Relaxed structures: MoH

The amount of F in MoH was varied, by putting it in place of one H atom in cells of 32, 16 and 8 atoms. In each cell the atoms and the lattice relaxed.

F substituting for H in MoH (P42/mmc), 6.25% F, relaxed in PBE (GPAW):
{"group": "I-42m", "cell": {"a": 8.456, "c": 8.774}, "sites": [["F", "2a", 0, 0, 0], ["H", "2b", 0, 0, 0.5], ["H", "4c", 0, 0.5, 0], ["H", "4d", 0, 0.5, 0.25], ["H", "4e", 0, 0, 0.2506], ["H", "8i", 0.2329, 0.2329, 0.7652], ["H", "8i", 0.2495, 0.2495, 0.5007], ["Mo", "8i", 0.1225, 0.1225, 0.624], ["Mo", "8i", 0.144, 0.144, 0.1519], ["Mo", "16j", 0.1219, 0.3748, 0.3777]]}

F substituting for H in MoH (P42/mmc), 12.5% F, relaxed in PBE (GPAW):
{"group": "I-4m2", "cell": {"a": 6.064, "c": 8.825}, "sites": [["F", "2a", 0, 0, 0], ["H", "2b", 0, 0, 0.5], ["H", "2c", 0, 0.5, 0.25], ["H", "2d", 0, 0.5, 0.75], ["H", "4e", 0, 0, 0.2551], ["H", "4f", 0, 0.5, 0.0042], ["Mo", "8i", 0, 0.2473, 0.3762], ["Mo", "8i", 0, 0.275, 0.8578]]}

F substituting for H in MoH (P42/mmc), 25% F, relaxed in PBE (GPAW):
{"group": "I-42m", "cell": {"a": 4.258, "c": 9.45}, "sites": [["F", "2a", 0, 0, 0], ["H", "2b", 0, 0, 0.5], ["H", "4e", 0, 0, 0.227], ["Mo", "8i", 0.21, 0.21, 0.3586]]}
